Relaxed structures: MgZr3

In MgZr3, every Mg atom was replaced by Li or Zn. Each began in the structure of MgZr3, and the atoms and the lattice relaxed within its symmetry.

LiZr3 (Pmmn), relaxed in PBEsol:
{"group": "Pmmn", "origin": 2, "cell": {"a": 5.073, "b": 6.082, "c": 5.35}, "sites": [["Li", "2a", 0.25, 0.25, 0.1579], ["Zr", "2b", 0.25, 0.75, 0.1432], ["Zr", "4e", 0.25, 0.5028, 0.643]]}

ZnZr3 (Pmmn), relaxed in PBEsol:
{"group": "Pmmn", "origin": 2, "cell": {"a": 5.023, "b": 5.947, "c": 5.353}, "sites": [["Zn", "2a", 0.25, 0.25, 0.1651], ["Zr", "2b", 0.25, 0.75, 0.1392], ["Zr", "4e", 0.25, 0.5006, 0.6556]]}

ZnZr3 (Pmmn), held on the lattice of MgZr3, relaxed in r2SCAN:
{"group": "Pmmn", "origin": 2, "cell": {"a": 5.182, "b": 6.27, "c": 5.594}, "sites": [["Zn", "2a", 0.25, 0.25, 0.1637], ["Zr", "2b", 0.25, 0.75, 0.1405], ["Zr", "4e", 0.25, 0.5021, 0.6547]]}

ZnZr3 (Pmmn), held on the lattice of MgZr3, relaxed in PBEsol:
{"group": "Pmmn", "origin": 2, "cell": {"a": 5.134, "b": 6.194, "c": 5.492}, "sites": [["Zn", "2a", 0.25, 0.25, 0.1643], ["Zr", "2b", 0.25, 0.75, 0.1433], ["Zr", "4e", 0.25, 0.501, 0.656]]}
